Crystal record: CoAgB2 (Amm2)

The starting structure is that of NiB (Cmcm), with Ni replaced by equal parts of Co and Ag in one ordered arrangement.

Structure relaxed by PBE in the program VASP. Also run on that structure: r2SCAN (VASP).

Computing times, on virtual CPUs of a shared server
Method | k-points | One run
PBE (VASP) | 12×12×12 | 2.7 min on 1 CPU
r2SCAN (VASP) | 12×12×12 | 6.5 min on 2 CPUs
One run is the wall time to compute the 4-atom cell from scratch, at fixed geometry with those k-points, plus any analysis of its bands, orbitals and charges, which differs between methods.

A machine-learned potential finds that this structure, once disturbed, distorts and gains at least 166 meV per atom. The density of states is a broadened average over interpolated bands, and can be 20% or more from the value at the Fermi level itself. The properties listed below are for a state with no moment on Co. The Fermi velocity is from interpolated bands, which at times puts it 10 to 20% too low.

Property | PBE | r2SCAN
Formation energy (eV/atom) | 0.297 | n/a
Volume per atom (Å³) | 10.33 | n/a
Density of states at E_F (states/eV per atom) | 0.44 | 0.38
Mean Fermi velocity (10⁵ m/s) | 2.8 | 3.2

It has no band gap in PBE, and the states at the Fermi level are mainly Co d. The machine-learned potential MACE-MPA-0 has no result, as it relaxes the parent to another structure.

In PBE it is unstable against its elements.

The crystal is orthorhombic, Amm2 (No. 38), with a = 3.000 Å, b = 3.107 Å, c = 8.865 Å. Its sites are B 2b (1/2, 0, 0.570), 2a (0, 0, 0.481); Co 2a (0, 0, 0.117); Ag 2b (1/2, 0, 0.832).